Relaxed structures: ScHf2Zr4

Films of ScHf2Zr4 were cut with (0001) or (10-11) faces. Each has the bulk's composition, and bare surfaces. Indices refer to the conventional cell of the ordered crystal (R-3m). The in-plane lattice was held at the bulk's, and all atoms relaxed.

The (0001) surface of ScHf2Zr4 (R-3m), 17.9 Å film, relaxed in r2SCAN:
7
Lattice="3.2312 0 0 -1.6156 2.7983 0 0 0 28.2676" pbc="T T F"
Zr 0 0 6.501
Hf 0 1.866 8.892
Zr 0 0 11.468
Sc 0 1.866 14.134
Zr 1.616 0.933 16.8
Hf 0 1.866 19.375
Zr 1.616 0.933 21.767

The (0001) surface of ScHf2Zr4 (R-3m), 17.9 Å film, relaxed in PBEsol:
7
Lattice="3.1791 0 0 -1.5896 2.7532 0 0 0 28.2676" pbc="T T F"
Zr 0 0 6.581
Hf 0 1.835 8.959
Zr 0 0 11.514
Sc 0 1.835 14.134
Zr 1.59 0.918 16.754
Hf 0 1.835 19.308
Zr 1.59 0.918 21.687

The (10-11) surface of ScHf2Zr4 (R-3m), 8.2 Å film, relaxed in r2SCAN:
21
Lattice="3.2312 0 0 -1.6156 18.0964 0 0 0 20.0631" pbc="T T F"
Zr 0 2.709 6.489
Zr 0 7.695 6.841
Sc 0 18.019 7.147
Hf 0 12.873 7.154
Hf 1.616 5.106 7.592
Zr 1.616 10.214 7.802
Zr 1.616 15.251 8.24
Zr 1.616 2.381 9.103
Zr 1.616 7.485 9.559
Hf 1.616 12.637 9.802
Sc 1.616 17.811 10.032
Hf 0 4.889 10.261
Zr 0 10.041 10.504
Zr 0 15.145 10.961
Zr 0 2.275 11.823
Zr 0 7.312 12.261
Hf 0 12.42 12.471
Hf 1.616 4.653 12.909
Sc 0 17.604 12.916
Zr 1.616 9.831 13.223
Zr 1.616 14.816 13.574

The (10-11) surface of ScHf2Zr4 (R-3m), 8.2 Å film, relaxed in PBEsol:
21
Lattice="3.1791 0 0 -1.5896 17.905 0 0 0 20.0631" pbc="T T F"
Zr 0 2.655 6.55
Zr 0 7.623 6.975
Hf 0 12.773 7.152
Sc 0 17.791 7.184
Hf 1.59 5.036 7.696
Zr 1.59 10.125 7.804
Zr 1.59 15.125 8.3
Zr 1.59 2.317 9.065
Zr 1.59 7.403 9.617
Hf 1.59 12.523 9.722
Sc 1.59 17.623 10.032
Hf 0 4.817 10.342
Zr 0 9.937 10.446
Zr 0 15.024 10.998
Zr 0 2.215 11.763
Zr 0 7.215 12.259
Hf 0 12.304 12.367
Hf 1.59 4.568 12.911
Sc 0 17.455 12.879
Zr 1.59 9.717 13.088
Zr 1.59 14.686 13.513
